Computed properties of Mg2CoZn2In (C2/m)

This crystal was modelled from Mg2CoZn3 (R-3m) by replacing 33.3% of the Zn by Cu in an ordered pattern, then replacing Cu by In.

Our DFT code relaxed the cell in r2SCAN, with our DFT code's soft PAW datasets, plane waves to 500 eV, Gaussian smearing of 0.1 eV. A copy was also relaxed with the hybrid HSE06 (our DFT code), PBEsol (our DFT code) and the machine-learned potential PET-OMat-S.

Computing times, on virtual CPUs of a shared AMD EPYC server
Method | k-points | One run
r2SCAN (our DFT code) | 9×9×9 | 94 s on 1 CPU
PBEsol (our DFT code) | 9×9×9 | 57 s on 1 CPU
r2SCAN+rVV10 (our DFT code) | 9×9×9 | 53 s on 1 CPU
HSE06 (our DFT code) | 7×7×7 | 56 s on 4 CPUs
PET-OMat-S | n/a | under 1 s on 1 CPU
PBEsol+DMFT (w2dynamics) | 8×8×8 | not given
One run is the wall time to compute the 6-atom cell from scratch, at fixed geometry with those k-points, plus any analysis of its bands, orbitals and charges, which differs between methods. DMFT's k-points and times are for primitive cells, which can have fewer atoms, and one run covers its bands and all the iterations of its loop.

The properties listed below are for a state with no moment on Co. HSE06 tends to make a metal's bands too wide and its moments too large, so a GGA is often nearer to measurement. The density of states is a broadened average over interpolated bands, and can be 20% or more from the value at the Fermi level itself.

data_Mg2CoZn2In
_symmetry_space_group_name_H-M 'C2/m'
_symmetry_Int_Tables_number 12
_cell_length_a 8.879
_cell_length_b 5.083
_cell_length_c 5.196
_cell_angle_alpha 90
_cell_angle_beta 121.94
_cell_angle_gamma 90
loop_
_atom_site_label
_atom_site_fract_x
_atom_site_fract_y
_atom_site_fract_z
Mg1 0.6213 0 0.3471
Co1 0 0 0
In1 0 0 0.5
Zn1 0.25 0.25 0

Property | r2SCAN | HSE06 | PBEsol | PET-OMat-S
Formation energy (eV/atom) | −0.037 | 0.047 | −0.078 | −0.064
Volume per atom (Å³) | 16.58 | 16.88 | 16.40 | 17.10
Bulk modulus (GPa) | n/a | n/a | 86 | 74
Density of states at E_F (states/eV per atom) | 0.46 | 0.32 | 0.47 | n/a
Shear modulus (GPa) | n/a | n/a | 50 | 40
Debye temperature from elasticity (K) | n/a | n/a | 376 | 341

It has no band gap in r2SCAN. It has none in HSE06 either. Local-orbital PBEsol in the program CP2K has no result, as its relaxation didn't settle in 14 steps. Dynamical mean-field theory (PBEsol+DMFT in w2dynamics; U = 7.3 eV and J = 0.88 eV on Co d) describes the paramagnet at 600 K. Such results depend on U and J. The paramagnet is a Fermi liquid. It has a mass enhancement of 1.4 and no large unscreened d moment.

At 0 K, r2SCAN finds no imaginary vibration at the zone centre.